Relaxed structures: YAuGe

In YAuGe, every Au atom was replaced by Cu, Ag or Pt. Each began in the structure of YAuGe, and the atoms and the lattice relaxed within its symmetry.

YAuGe (P63mc), relaxed in LDA (GPAW):
{"group": "P6_3mc", "cell": {"a": 4.379, "c": 7.139}, "sites": [["Au", "2b", "1/3", "2/3", 0.2115], ["Ge", "2b", "1/3", "2/3", 0.7944], ["Y", "2a", 0, 0, 0.0018]]}

YAuGe (P63mc), relaxed in BEEF-vdW (VASP):
{"group": "P6_3mc", "cell": {"a": 4.503, "c": 7.342}, "sites": [["Au", "2b", "1/3", "2/3", 0.2141], ["Ge", "2b", "1/3", "2/3", 0.794], ["Y", "2a", 0, 0, 0.4996]]}

YAuGe (P63mc), relaxed in HSE06 (our DFT code):
{"group": "P6_3mc", "cell": {"a": 4.438, "c": 7.32}, "sites": [["Au", "2b", "1/3", "2/3", 0.2139], ["Ge", "2b", "1/3", "2/3", 0.7941], ["Y", "2a", 0, 0, 0.4998]]}

YAuGe (P63mc), relaxed in rev-vdW-DF2 (CP2K):
{"group": "P6_3mc", "cell": {"a": 4.465, "c": 7.294}, "sites": [["Au", "2b", "1/3", "2/3", 0.2112], ["Ge", "2b", "1/3", "2/3", 0.7944], ["Y", "2a", 0, 0, 0.0021]]}

YCuGe (P63mc), relaxed in LDA (GPAW):
{"group": "P6_3mc", "cell": {"a": 4.165, "c": 7.086}, "sites": [["Cu", "2b", "1/3", "2/3", 0.224], ["Ge", "2b", "1/3", "2/3", 0.7782], ["Y", "2a", 0, 0, 0.0056]]}

YCuGe (P63mc), relaxed in BEEF-vdW (VASP):
{"group": "P6_3mc", "cell": {"a": 4.275, "c": 7.329}, "sites": [["Cu", "2b", "1/3", "2/3", 0.2315], ["Ge", "2b", "1/3", "2/3", 0.7728], ["Y", "2a", 0, 0, 0.0035]]}

YCuGe (P63mc), relaxed in HSE06 (our DFT code):
{"group": "P6_3mc", "cell": {"a": 4.249, "c": 7.322}, "sites": [["Cu", "2b", "1/3", "2/3", 0.2301], ["Ge", "2b", "1/3", "2/3", 0.775], ["Y", "2a", 0, 0, 0.0027]]}

YAgGe (P63mc), relaxed in BEEF-vdW (VASP):
{"group": "P6_3mc", "cell": {"a": 4.533, "c": 7.295}, "sites": [["Ag", "2b", "1/3", "2/3", 0.2146], ["Ge", "2b", "1/3", "2/3", 0.7946], ["Y", "2a", 0, 0, 0.4985]]}

YAgGe (P63mc), relaxed in HSE06 (our DFT code):
{"group": "P6_3mc", "cell": {"a": 4.479, "c": 7.292}, "sites": [["Ag", "2b", "1/3", "2/3", 0.2135], ["Ge", "2b", "1/3", "2/3", 0.7953], ["Y", "2a", 0, 0, 0.4989]]}

YPtGe (P63mc), unstable to distortion according to a learned potential, relaxed in LDA (GPAW):
{"group": "P6_3mc", "cell": {"a": 4.314, "c": 6.985}, "sites": [["Ge", "2b", "1/3", "2/3", 0.7776], ["Pt", "2b", "1/3", "2/3", 0.2255], ["Y", "2a", 0, 0, 0.0046]]}

YPtGe (P63mc), unstable to distortion according to a learned potential, relaxed in BEEF-vdW (VASP):
{"group": "P6_3mc", "cell": {"a": 4.427, "c": 7.137}, "sites": [["Ge", "2b", "1/3", "2/3", 0.7633], ["Pt", "2b", "1/3", "2/3", 0.2412], ["Y", "2a", 0, 0, 0.0032]]}

YPtGe (P63mc), unstable to distortion according to a learned potential, relaxed in rev-vdW-DF2 (CP2K):
{"group": "P6_3mc", "cell": {"a": 4.403, "c": 7.109}, "sites": [["Ge", "2b", "1/3", "2/3", 0.7739], ["Pt", "2b", "1/3", "2/3", 0.229], ["Y", "2a", 0, 0, 0.0048]]}

YCuGe (P63mc), held on the lattice of YAuGe, relaxed in PBEsol (our DFT code):
{"group": "P6_3mc", "cell": {"a": 4.413, "c": 7.217}, "sites": [["Cu", "2b", "1/3", "2/3", 0.2174], ["Ge", "2b", "1/3", "2/3", 0.784], ["Y", "2a", 0, 0, 0.0063]]}

YCuGe (P63mc), held on the lattice of YAuGe, relaxed in LDA (GPAW):
{"group": "P6_3mc", "cell": {"a": 4.379, "c": 7.139}, "sites": [["Cu", "2b", "1/3", "2/3", 0.2152], ["Ge", "2b", "1/3", "2/3", 0.7851], ["Y", "2a", 0, 0, 0.0075]]}

YCuGe (P63mc), held on the lattice of YAuGe, relaxed in BEEF-vdW (VASP):
{"group": "P6_3mc", "cell": {"a": 4.503, "c": 7.342}, "sites": [["Cu", "2b", "1/3", "2/3", 0.2192], ["Ge", "2b", "1/3", "2/3", 0.7836], ["Y", "2a", 0, 0, 0.0049]]}

YCuGe (P63mc), held on the lattice of YAuGe, relaxed in r2SCAN (our DFT code):
{"group": "P6_3mc", "cell": {"a": 4.423, "c": 7.411}, "sites": [["Cu", "2b", "1/3", "2/3", 0.2235], ["Ge", "2b", "1/3", "2/3", 0.7799], ["Y", "2a", 0, 0, 0.0043]]}

YCuGe (P63mc), held on the lattice of YAuGe, relaxed in HSE06 (our DFT code):
{"group": "P6_3mc", "cell": {"a": 4.438, "c": 7.32}, "sites": [["Cu", "2b", "1/3", "2/3", 0.2206], ["Ge", "2b", "1/3", "2/3", 0.7834], ["Y", "2a", 0, 0, 0.0037]]}
